CeNi (Pm-3m)

CeNi was built from CeNi (Cmcm) by relaxing it anew from the CsCl type structure.

We optimised the atoms and lattice with plane-wave PBEsol in our DFT code, keeping the symmetry. For comparison we relaxed it with the hybrid HSE06 (our DFT code), the hybrid HSEsol+SOC (our DFT code) and the machine-learned potential MACE-MPA-0.

Computing times, on virtual CPUs of a shared AMD EPYC server
Method | k-points | One run
PBEsol (our DFT code) | 10×10×10 | 7.1 s on 1 CPU
OFR2 (VASP) | 10×10×10 | not given
r2SCAN (VASP) | 10×10×10 | not given
HSE06 (our DFT code) | 8×8×8 | 1.8 min on 2 CPUs
HSEsol+SOC (our DFT code) | 8×8×8 | 3.1 min on 16 CPUs
RPA@r2SCAN (VASP) | n/a | not given
MACE-MPA-0 | n/a | under 1 s on 1 CPU
One run is the wall time to compute the 2-atom cell from scratch, at fixed geometry with those k-points, plus any analysis of its bands, orbitals and charges, which differs between methods. The RPA's time for a cell covers about twenty starts of its program, on the primitive cell and several k-meshes, which count as one run.

A machine-learned potential finds that this structure, once disturbed, distorts and gains at least 120 meV per atom. The properties listed below are for a state with no moment on Ni. HSE06 tends to make a metal's bands too wide and its moments too large, so a GGA is often nearer to measurement. HSEsol+SOC tends to make a metal's bands too wide and its moments too large, so a GGA is often nearer to measurement. HSEsol is HSE06's screened hybrid on PBEsol in place of PBE. The density of states is a broadened average over interpolated bands, and can be 20% or more from the value at the Fermi level itself.

The crystal is cubic (Pm-3m). Its primitive cell in POSCAR format:
CeNi
1.0
3.3473 0 0
0 3.3473 0
0 0 3.3473
Ce Ni
1 1
Direct
0 0 0
0.5 0.5 0.5

Property | PBEsol | HSE06 | HSEsol+SOC | MACE-MPA-0
Formation energy (eV/atom) | −0.143 | −0.150 | n/a | −0.225
Volume per atom (Å³) | 18.75 | 19.22 | 18.57 | 19.69
Bulk modulus (GPa) | 89 | n/a | n/a | 73
Density of states at E_F (states/eV per atom) | 2.65 | 1.36 | 1.26 | n/a
Shear modulus (GPa) | 4 | n/a | n/a | 15
Debye temperature from elasticity (K) | 91 | n/a | n/a | 167
Highest phonon at Γ (cm⁻¹) | 119 | 96 | n/a | 107

It has no band gap in PBEsol, and the states at the Fermi level are mainly Ce f. It has none in HSE06 or HSEsol+SOC either.

A sample of this composition has been made, with a cell that fits Cmcm (Mirmelstein et al., 2018).

At 0 K, PBEsol finds no imaginary vibration at the zone centre, though MACE-MPA-0 finds it unstable, with imaginary vibration in a supercell of 16 atoms (down to 90i cm⁻¹). In PBEsol another structure, of space group Cmcm, lies 93 meV/atom lower. The RPA's numerical error is about 5 meV per atom in a crystal with a clear gap and 15 in one without, or at times three times that, so it doesn't resolve smaller differences. Its formation energies count from magnetic elements whose own energies can be 0.1 to 0.2 eV per atom off. In RPA@r2SCAN (VASP), at the PBEsol geometry and so with some strain energy, this crystal's formation energy from the elements is −0.162 eV/atom, and another structure, of space group Cmcm, lies 109 meV/atom lower.